Crystal record: Nb2Rh2AlSb (I-42d)

This crystal was modelled from Nb2Rh2InSb (I-42d) by replacing In by Al.

How was it computed?
The geometry is from HSE06 (our DFT code, 420 eV cutoff) under symmetry constraints. Values from r2SCAN (our DFT code), the machine-learned potential PET-OMAD-S and MS0 (VASP) follow a separate relaxation.

Computing times, on virtual CPUs of a shared AMD EPYC server
Method | k-points | One run
HSE06 (our DFT code) | 5×5×5 | 70 s on 6 CPUs
r2SCAN (our DFT code) | 5×5×5 | 69 s on 1 CPU
MS0 (VASP) | 5×5×5 | not given
MS2 (GPAW) | 5×5×5 | not given
TPSSh (VASP) | 3×3×3 | not given
PET-OMAD-S | n/a | under 1 s on 1 CPU
One run is the wall time to compute the 12-atom cell from scratch, at fixed geometry with those k-points, plus any analysis of its bands, orbitals and charges, which differs between methods.

Spin-orbit coupling is left out of the properties listed below, though the crystal holds Sb. MS0 is the first meta-GGA “made simple”. MS0 typically makes a semiconductor's gap 0.6 eV too narrow.

What does the calculation predict?
Property | HSE06 | r2SCAN | PET-OMAD-S | MS0
Band gap (eV) | 0.76 | 0.39 | n/a | 0.35
Formation energy (eV/atom) | −0.759 | −0.636 | −0.532 | −0.651
Volume per atom (Å³) | 18.39 | 18.69 | 18.37 | 18.46
Bulk modulus (GPa) | 180 | 171 | 177 | n/a
Harmonic-mean hole mass (m_e) | n/a | 0.36 | n/a | 0.33
Shear modulus (GPa) | 79 | 74 | 82 | n/a
Debye temperature from elasticity (K) | 394 | 382 | 400 | n/a
Highest TO phonon at Γ (cm⁻¹) | n/a | n/a | 326 | n/a

In HSE06 the gap is direct.

What is known of its stability?
At 0 K, PBEsol in our DFT code finds no imaginary vibration at the zone centre.

Where are the atoms?
data_Nb2Rh2AlSb
_symmetry_space_group_name_H-M 'I-42d'
_symmetry_Int_Tables_number 122
_cell_length_a 6.041
_cell_length_b 6.041
_cell_length_c 12.096
_cell_angle_alpha 90
_cell_angle_beta 90
_cell_angle_gamma 90
loop_
_atom_site_label
_atom_site_fract_x
_atom_site_fract_y
_atom_site_fract_z
Nb1 0 0 0.2447
Rh1 0.25 0.2568 0.375
Al1 0 0 0
Sb1 0 0 0.5